Relaxed structures: CsKS

In CsKS, every S atom was replaced by Se or Te. Each began in the structure of CsKS, and the atoms and the lattice relaxed within its symmetry.

CsKS (P42/mmc), relaxed in PBEsol (Quantum ESPRESSO):
{"group": "P4_2/mmc", "cell": {"a": 5.464, "c": 7.699}, "sites": [["Cs", "2e", 0, 0, 0.25], ["K", "2f", 0.5, 0.5, 0.25], ["S", "2c", 0, 0.5, 0]]}

CsKS (P42/mmc), relaxed in PBEsol+D3(BJ) (VASP):
{"group": "P4_2/mmc", "cell": {"a": 5.381, "c": 7.587}, "sites": [["Cs", "2e", 0, 0, 0.25], ["K", "2f", 0.5, 0.5, 0.25], ["S", "2c", 0, 0.5, 0]]}

CsKS (P42/mmc), relaxed in SG4 (VASP):
{"group": "P4_2/mmc", "cell": {"a": 5.498, "c": 7.76}, "sites": [["Cs", "2e", 0, 0, 0.25], ["K", "2f", 0.5, 0.5, 0.25], ["S", "2c", 0, 0.5, 0]]}

CsKSe (P42/mmc), relaxed in PBEsol (Quantum ESPRESSO):
{"group": "P4_2/mmc", "cell": {"a": 5.668, "c": 7.964}, "sites": [["Cs", "2e", 0, 0, 0.25], ["K", "2f", 0.5, 0.5, 0.25], ["Se", "2c", 0, 0.5, 0]]}

CsKSe (P42/mmc), relaxed in SG4 (VASP):
{"group": "P4_2/mmc", "cell": {"a": 5.703, "c": 8.029}, "sites": [["Cs", "2e", 0, 0, 0.25], ["K", "2f", 0.5, 0.5, 0.25], ["Se", "2c", 0, 0.5, 0]]}

CsKTe (P42/mmc), relaxed in PBEsol (Quantum ESPRESSO):
{"group": "P4_2/mmc", "cell": {"a": 6.017, "c": 8.438}, "sites": [["Cs", "2e", 0, 0, 0.25], ["K", "2f", 0.5, 0.5, 0.25], ["Te", "2c", 0, 0.5, 0]]}

CsKTe (P42/mmc), relaxed in r2SCAN (VASP):
{"group": "P4_2/mmc", "cell": {"a": 6.133, "c": 8.598}, "sites": [["Cs", "2e", 0, 0, 0.25], ["K", "2f", 0.5, 0.5, 0.25], ["Te", "2c", 0, 0.5, 0]]}

CsKTe (P42/mmc), relaxed in PBEsol+D3(BJ) (VASP):
{"group": "P4_2/mmc", "cell": {"a": 5.918, "c": 8.277}, "sites": [["Cs", "2e", 0, 0, 0.25], ["K", "2f", 0.5, 0.5, 0.25], ["Te", "2c", 0, 0.5, 0]]}

CsKTe (P42/mmc), relaxed in SG4 (VASP):
{"group": "P4_2/mmc", "cell": {"a": 6.054, "c": 8.505}, "sites": [["Cs", "2e", 0, 0, 0.25], ["K", "2f", 0.5, 0.5, 0.25], ["Te", "2c", 0, 0.5, 0]]}

CsKSe (P42/mmc), held on the lattice of CsKS, relaxed in HSE06 (VASP):
{"group": "P4_2/mmc", "cell": {"a": 5.559, "c": 7.861}, "sites": [["Cs", "2e", 0, 0, 0.25], ["K", "2f", 0.5, 0.5, 0.25], ["Se", "2c", 0, 0.5, 0]]}

CsKSe (P42/mmc), held on the lattice of CsKS, relaxed in PBEsol (Quantum ESPRESSO):
{"group": "P4_2/mmc", "cell": {"a": 5.464, "c": 7.699}, "sites": [["Cs", "2e", 0, 0, 0.25], ["K", "2f", 0.5, 0.5, 0.25], ["Se", "2c", 0, 0.5, 0]]}

CsKSe (P42/mmc), held on the lattice of CsKS, relaxed in r2SCAN (VASP):
{"group": "P4_2/mmc", "cell": {"a": 5.557, "c": 7.858}, "sites": [["Cs", "2e", 0, 0, 0.25], ["K", "2f", 0.5, 0.5, 0.25], ["Se", "2c", 0, 0.5, 0]]}

CsKSe (P42/mmc), held on the lattice of CsKS, relaxed in SG4 (VASP):
{"group": "P4_2/mmc", "cell": {"a": 5.498, "c": 7.76}, "sites": [["Cs", "2e", 0, 0, 0.25], ["K", "2f", 0.5, 0.5, 0.25], ["Se", "2c", 0, 0.5, 0]]}
